Relaxed structures: InGaSb2

One point defect at a time was put into InGaSb2: Ga vacancy; Sb-on-Ga antisite; Sb vacancy (next to 1 Ga and 3 In). The perfect cell has 28 atoms. Its lattice was held, and the atoms relaxed.

A neutral Ga vacancy in InGaSb2 (R3m), 28-atom cell, relaxed in PBEsol (VASP):
{"group": "R3", "cell": {"a": 11.818, "c": 21.944}, "sites": [["Ga", "9b", 0.0541, 0.811, 0.754], ["Ga", "9b", 0.1355, 0.4244, 0.0886], ["In", "3a", 0, 0, 0.5915], ["In", "9b", 0.0418, 0.8221, 0.2539], ["In", "9b", 0.1424, 0.4291, 0.5955], ["Sb", "3a", 0, 0, 0.1803], ["Sb", "3a", 0, 0, 0.7199], ["Sb", "9b", 0.0444, 0.8092, 0.3847], ["Sb", "9b", 0.0465, 0.8085, 0.8765], ["Sb", "9b", 0.1423, 0.4255, 0.2107], ["Sb", "9b", 0.1576, 0.448, 0.7258]]}

A neutral Sb vacancy (next to 1 Ga and 3 In) in InGaSb2 (R3m), 28-atom cell, relaxed in PBEsol (VASP):
{"group": "R3", "cell": {"a": 11.818, "c": 21.944}, "sites": [["Ga", "3a", 0, 0, 0.0688], ["Ga", "9b", 0.0459, 0.806, 0.7568], ["Ga", "9b", 0.1473, 0.4322, 0.0938], ["In", "3a", 0, 0, 0.592], ["In", "9b", 0.0325, 0.8577, 0.2547], ["In", "9b", 0.1471, 0.4222, 0.5863], ["Sb", "3a", 0, 0, 0.7214], ["Sb", "9b", 0.048, 0.8138, 0.3842], ["Sb", "9b", 0.061, 0.8043, 0.8783], ["Sb", "9b", 0.1375, 0.424, 0.7175], ["Sb", "9b", 0.1478, 0.413, 0.2144]]}
